Computed properties of WSi3O8 (C2/m)

WSi3O8 was modelled from SnSi3O8 (C2/m; itself made from SiO2 by substitution) by replacing Sn by Ge, then replacing Ge by W.

Structure relaxed by PBE in the program VASP. Relaxed separately: the machine-learned potential PET-OMat-S.

Computing times, on virtual CPUs of a shared server
Method | k-points | One run
PBE (VASP) | 5×5×6 | 2.2 min on 1 CPU
r2SCAN (VASP) | 5×5×6 | 7 min on 1 CPU
PET-OMat-S | n/a | under 1 s on 1 CPU
One run is the wall time to compute the 12-atom cell from scratch, at fixed geometry with those k-points, plus any analysis of its bands, orbitals and charges, which differs between methods.

The crystal is monoclinic (C2/m). Its primitive cell in POSCAR format:
WSi3O8
1.0
4.3087 -2.873 -0.0568
4.3087 2.873 -0.0568
-0.0572 0 4.3295
O Si W
8 3 1
Direct
0.1219 0.6741 0.2971
0.8413 0.8413 0.7948
0.3259 0.8781 0.7029
0.1587 0.1587 0.2052
0.6741 0.1219 0.2971
0.3485 0.3485 0.833
0.8781 0.3259 0.7029
0.6515 0.6515 0.167
0 0 0.5
0.5 0 0
0 0.5 0
0.5 0.5 0.5

Si has 6 O at 1.78 to 1.90 Å; W has 6 O at 1.97 to 2.01 Å.

Property | PBE | PET-OMat-S
Formation energy (eV/atom) | −2.235 | n/a
Volume per atom (Å³) | 8.93 | 9.03
Bulk modulus (GPa) | 263 | 269
Highest TO phonon at Γ (cm⁻¹) | 847 | 890

It has no band gap in PBE.

At 0 K, PBE finds no imaginary vibration at the zone centre.